EuIr9P5 (P63/mmc)

The starting structure is that of BaNi9P5 (P63/mmc), with Ba replaced by Eu, and Ni replaced by Ir.

VASP relaxed the atoms and the lattice in PBE+U, with PBE PAW potentials (P, Eu, Ir), a 520 eV cutoff, Gaussian smearing of 0.1 eV, U = 6 eV on Eu f and 5×5×2 k-points along the computed cell's own vectors. The spins are collinear and spin–orbit coupling is left out, so no moment has an orbital part. An atom's moment is the part within a sphere round it, so the atoms' moments needn't add up to the cell's. In a test, a search of spin orders like the one below ended with antiparallel spins for three in four known antiferromagnets, and with parallel ones for seven in eight ferromagnets.

Computing times, on virtual CPUs of a shared server
Method | k-points | Work | Runs | Total CPU time
PBE+U (VASP) | 5×5×2 | 1 cell of 30 atoms, relaxed | 4 | 15 h
A total includes any relaxation, mostly from another method's geometry, and further runs for band edges, spin states, other properties or references, whose cells and meshes can differ.

A machine-learned potential finds that the relaxed structure, once disturbed, distorts and gains about 16 meV per atom or more. The PBE+U formation energy is against the pure elements, each relaxed by the same method, and has no fitted corrections. In a test on known compounds, such values lay typically 0.05 eV per atom from measured enthalpies, and over 0.18 in one case of ten. It doesn't show whether the crystal is stable against other compounds.

The crystal is hexagonal, P63/mmc (No. 194), with a = 6.821 Å, c = 12.361 Å. These and the sites are of the conventional cell, and the computed one has 30 atoms.

Element | Site | Position | Spin moment in PBE+U (μB)
P | 6h | 0.3717, 0.1859, 1/4 | 0.00
P | 4f | 1/3, 2/3, 0.0475 | 0.00
Eu | 2a | 0, 0, 0 | 6.73
Ir | 12k | 0.5270, 0.0539, 0.1057 | −0.01
Ir | 6h | 0.1948, 0.3897, 1/4 | −0.01

Net spin moment of the 30-atom cell: PBE+U gives 13.96 μB
Formation energy: PBE+U gives −0.389 eV/atom
Volume: PBE+U gives 16.60 Å³ per atom

In PBE+U the state given has parallel spins, and no gap or one of under 0.1 eV. Its spins started with sizes of 7 μB on Eu. The crystal was first relaxed from a start with parallel spins, and one other pattern of signs was then tried at that geometry. The first state is the one given. The other had antiparallel spins that cancel, and lay within 1 meV per atom of Eu of it, above or below. So small a difference leaves the true order open. The relaxation kept the symmetry of the atoms and their starting spins. Any distortions of under 0.02 Å were then averaged out.